Computed properties of Hf3NbC4 (R-3m)

This crystal was built from Zr3NbC4 (R-3m) by replacing Zr by Hf.

Method
PBE: plane-wave DFT (VASP), gave the structure
MACE-MPA-0: machine-learned potential, relaxed for itself

Computing times, on virtual CPUs of a shared server
Method | k-points | One run
PBE (VASP) | 12×12×12 | 2.8 min on 2 CPUs
rSCAN (VASP) | 12×12×12 | 3.9 min on 6 CPUs
MACE-MPA-0 | n/a | under 1 s on 1 CPU
One run is the wall time to compute the 8-atom cell from scratch, at fixed geometry with those k-points, plus any analysis of its bands, orbitals and charges, which differs between methods.

The density of states is a broadened average over interpolated bands, and can be 20% or more from the value at the Fermi level itself. The formation energy's elemental references include diamond-cubic C.

Structure
Trigonal, R-3m (No. 166, hexagonal axes), with a = 3.254 Å, c = 31.904 Å
C 6c (0, 0, 0.3732), 6c (0, 0, 0.1243)
Hf 6c (0, 0, 0.2509), 3b (0, 0, 1/2)
Nb 3a (0, 0, 0)

Stability
At 0 K, MACE-MPA-0 finds no imaginary vibration in a supercell of 32 atoms.

Properties
Method | Formation energy (eV/atom) | Volume per atom (Å³) | Bulk modulus (GPa) | Density of states at E_F (states/eV per atom)
PBE | −0.927 | 12.19 | n/a | 0.25
MACE-MPA-0 | −0.923 | 12.25 | 292 | n/a

It has no band gap in PBE, and the states at the Fermi level are mainly Nb d, C p and Hf d.